Relaxed structures: YTaN2O

Films of YTaN2O with (010) faces were cut to different thicknesses. Each has the bulk's composition, and bare surfaces. Indices refer to the conventional cell of the ordered crystal (Pmc21). The in-plane lattice was held at the bulk's, and all atoms relaxed.

The (010) surface of YTaN2O (Pmc21), 6.1 Å film, relaxed in HSE06:
10
Lattice="5.7766 0 0 0 3.6553 0 0 0 17.8835" pbc="T T F"
O 1.342 1.828 6.64
N 3.673 0 6.991
Y 0.134 0 7.386
Ta 3.063 1.828 7.551
N 5.068 1.828 8.633
N 2.18 1.828 9.25
Ta 0.175 1.828 10.332
Y 3.022 0 10.498
N 0.785 0 10.893
O 4.23 1.828 11.243

The (010) surface of YTaN2O (Pmc21), 6.1 Å film, relaxed in PBEsol:
10
Lattice="5.7433 0 0 0 3.6494 0 0 0 17.8835" pbc="T T F"
O 1.324 1.825 6.642
N 3.663 0 6.973
Y 0.146 0 7.405
Ta 3.06 1.825 7.55
N 5.011 1.825 8.636
N 2.139 1.825 9.247
Ta 0.188 1.825 10.334
Y 3.018 0 10.479
N 0.791 0 10.911
O 4.196 1.825 11.241

The (010) surface of YTaN2O (Pmc21), 6.1 Å film, relaxed in r2SCAN:
10
Lattice="5.7825 0 0 0 3.6643 0 0 0 17.8835" pbc="T T F"
O 1.342 1.832 6.632
N 3.676 0 6.982
Y 0.137 0 7.381
Ta 3.069 1.832 7.547
N 5.07 1.832 8.636
N 2.178 1.832 9.248
Ta 0.178 1.832 10.337
Y 3.028 0 10.503
N 0.785 0 10.902
O 4.234 1.832 11.252

The (010) surface of YTaN2O (Pmc21), 12.2 Å film, relaxed in HSE06:
20
Lattice="5.7766 0 0 0 3.6553 0 0 0 24.0022" pbc="T T F"
O 1.361 1.828 6.677
N 3.621 0 7.008
Y 0.095 0 7.235
Ta 3.073 1.828 7.654
N 5.085 1.828 8.519
N 2.222 1.828 9.386
Ta 0.242 1.828 10.163
N 0.628 0 10.815
Y 2.957 0 10.884
O 4.388 1.828 11.329
O 1.499 1.828 12.673
Y 0.069 0 13.118
N 3.516 0 13.188
Ta 3.13 1.828 13.839
N 5.111 1.828 14.616
N 2.197 1.828 15.484
Ta 0.184 1.828 16.348
Y 2.984 0 16.767
N 0.733 0 16.994
O 4.249 1.828 17.325

The (010) surface of YTaN2O (Pmc21), 12.2 Å film, relaxed in PBEsol:
20
Lattice="5.7433 0 0 0 3.6494 0 0 0 24.0022" pbc="T T F"
O 1.344 1.825 6.689
N 3.609 0 7.005
Y 0.105 0 7.27
Ta 3.065 1.825 7.661
N 5.044 1.825 8.538
N 2.201 1.825 9.396
Ta 0.246 1.825 10.187
N 0.63 0 10.841
Y 2.948 0 10.874
O 4.343 1.825 11.34
O 1.472 1.825 12.662
Y 0.076 0 13.128
N 3.502 0 13.161
Ta 3.118 1.825 13.815
N 5.073 1.825 14.606
N 2.172 1.825 15.464
Ta 0.194 1.825 16.341
Y 2.976 0 16.732
N 0.738 0 16.997
O 4.215 1.825 17.313

The (010) surface of YTaN2O (Pmc21), 12.2 Å film, relaxed in r2SCAN:
20
Lattice="5.7825 0 0 0 3.6643 0 0 0 24.0022" pbc="T T F"
O 1.36 1.832 6.667
N 3.623 0 6.997
Y 0.098 0 7.229
Ta 3.078 1.832 7.648
N 5.086 1.832 8.519
N 2.225 1.832 9.382
Ta 0.244 1.832 10.164
N 0.627 0 10.811
Y 2.962 0 10.886
O 4.396 1.832 11.343
O 1.505 1.832 12.659
Y 0.07 0 13.117
N 3.518 0 13.191
Ta 3.135 1.832 13.839
N 5.116 1.832 14.62
N 2.195 1.832 15.483
Ta 0.186 1.832 16.355
Y 2.989 0 16.773
N 0.731 0 17.005
O 4.252 1.832 17.335

The (010) surface of YTaN2O (Pmc21), 18.4 Å film, relaxed in HSE06:
30
Lattice="5.7766 0 0 0 3.6553 0 0 0 30.1208" pbc="T T F"
O 1.373 1.828 6.67
N 3.625 0 7.002
Y 0.101 0 7.208
Ta 3.083 1.828 7.656
N 5.097 1.828 8.494
N 2.244 1.828 9.394
Ta 0.257 1.828 10.131
N 0.635 0 10.775
Y 2.942 0 10.926
O 4.43 1.828 11.351
O 1.507 1.828 12.674
Y 5.776 0 13.032
N 3.456 0 13.225
Ta 3.092 1.828 13.913
N 5.111 1.828 14.518
N 2.223 1.828 15.602
Ta 0.204 1.828 16.208
N 0.568 0 16.896
Y 2.888 0 17.089
O 4.395 1.828 17.447
O 1.542 1.828 18.77
Y 0.054 0 19.194
N 3.524 0 19.346
Ta 3.145 1.828 19.989
N 5.132 1.828 20.727
N 2.209 1.828 21.627
Ta 0.194 1.828 22.465
Y 2.989 0 22.912
N 0.737 0 23.119
O 4.261 1.828 23.45

The (010) surface of YTaN2O (Pmc21), 18.4 Å film, relaxed in PBEsol:
30
Lattice="5.7433 0 0 0 3.6494 0 0 0 30.1208" pbc="T T F"
O 1.36 1.825 6.693
N 3.616 0 7.011
Y 0.112 0 7.251
Ta 3.078 1.825 7.675
N 5.062 1.825 8.521
N 2.23 1.825 9.418
Ta 0.265 1.825 10.164
N 0.64 0 10.808
Y 2.936 0 10.932
O 4.392 1.825 11.378
O 1.477 1.825 12.674
Y 5.742 0 13.046
N 3.429 0 13.217
Ta 3.07 1.825 13.91
N 5.074 1.825 14.513
N 2.202 1.825 15.608
Ta 0.199 1.825 16.21
N 0.558 0 16.903
Y 2.87 0 17.075
O 4.349 1.825 17.447
O 1.521 1.825 18.743
Y 0.065 0 19.189
N 3.512 0 19.313
Ta 3.137 1.825 19.957
N 5.102 1.825 20.703
N 2.19 1.825 21.6
Ta 0.206 1.825 22.445
Y 2.984 0 22.87
N 0.744 0 23.11
O 4.232 1.825 23.428

The (010) surface of YTaN2O (Pmc21), 18.4 Å film, relaxed in r2SCAN:
30
Lattice="5.7825 0 0 0 3.6643 0 0 0 30.1208" pbc="T T F"
O 1.372 1.832 6.656
N 3.625 0 6.986
Y 0.102 0 7.197
Ta 3.086 1.832 7.645
N 5.098 1.832 8.489
N 2.245 1.832 9.386
Ta 0.257 1.832 10.126
N 0.633 0 10.767
Y 2.946 0 10.926
O 4.438 1.832 11.361
O 1.514 1.832 12.658
Y 0.001 0 13.026
N 3.457 0 13.227
Ta 3.098 1.832 13.913
N 5.118 1.832 14.517
N 2.227 1.832 15.604
Ta 0.207 1.832 16.208
N 0.566 0 16.894
Y 2.892 0 17.094
O 4.406 1.832 17.463
O 1.547 1.832 18.76
Y 0.054 0 19.195
N 3.524 0 19.354
Ta 3.149 1.832 19.994
N 5.137 1.832 20.735
N 2.206 1.832 21.632
Ta 0.195 1.832 22.475
Y 2.993 0 22.924
N 0.734 0 23.134
O 4.263 1.832 23.465
